Crystal record: Ba3SrPt (Pm-3m)

Ba3SrPt was modelled from Ba3SrAu (Pm-3m) by replacing Au by Pt.

Our DFT code relaxed the cell in r2SCAN, with our DFT code's soft PAW datasets, plane waves to 500 eV, Gaussian smearing of 0.1 eV. A copy was also relaxed with PBEsol (our DFT code).

Computing times, on virtual CPUs of a shared Intel Xeon server
Method | k-points | One run
r2SCAN (our DFT code) | 6×6×6 | 47 s on 1 CPU
PBEsol (our DFT code) | 6×6×6 | 36 s on 1 CPU
MS2 (GPAW) | 6×6×6 | not given
HSE06 (our DFT code) | 5×5×5 | 63 s on 4 CPUs
HISS (our DFT code) | 5×5×5 | 52 s on 4 CPUs
One run is the wall time to compute the 5-atom cell from scratch, at fixed geometry with those k-points, plus any analysis of its bands, orbitals and charges, which differs between methods.

The plasma energy is the unscreened one, from the bands' slopes on the Fermi surface, which was sampled on a fine grid of its own, and not on the k-mesh. It is not the plasmon's energy, which is shifted by transitions between bands. Among metals that have been measured, Drude fits to optical data mostly come within 10% of such values for simple and noble metals. They are up to about 40% lower for transition metals and their compounds, and lower still for strongly correlated ones. Spin-orbit coupling can matter with Pt: in tests on metals with 5d elements, it lowered the plasma energy by 5% typically and 17% at most. The resistivity is only the part that phonons cause in a perfect, ordered crystal, by the Boltzmann equation with harmonic phonons and no thermal expansion. In tests, half of 74 compounds measured 1.1 to 2 times r2SCAN's value, or 1.2 to 2.1 times PBEsol's, in part from their defects. A quarter measured more, carbides often several times as much, and a few about a third less than was computed. Spin-orbit coupling is left out, and can matter with Pt: in tests with Ta, W, Re, Ir and Pt, leaving it out put the resistivity 4 to 36% low.

data_Ba3SrPt
_symmetry_space_group_name_H-M 'Pm-3m'
_symmetry_Int_Tables_number 221
_cell_length_a 6.348
_cell_length_b 6.348
_cell_length_c 6.348
_cell_angle_alpha 90
_cell_angle_beta 90
_cell_angle_gamma 90
loop_
_atom_site_label
_atom_site_fract_x
_atom_site_fract_y
_atom_site_fract_z
Sr1 0 0 0
Ba1 0 0.5 0.5
Pt1 0.5 0.5 0.5

Property | r2SCAN | PBEsol
Formation energy (eV/atom) | −0.434 | −0.364
Volume per atom (Å³) | 51.15 | 47.83
Resistivity from phonons at 300 K (mean over directions), in μΩ cm | 22.4 | 24.0
Drude plasma energy (mean over directions), in eV | 2.59 | 2.74

It has no band gap in r2SCAN, and the states at the Fermi level are mainly Ba s and Ba d. It has none in HSE06 or HISS either.

At 0 K, r2SCAN finds no imaginary vibration in a supercell of 40 atoms.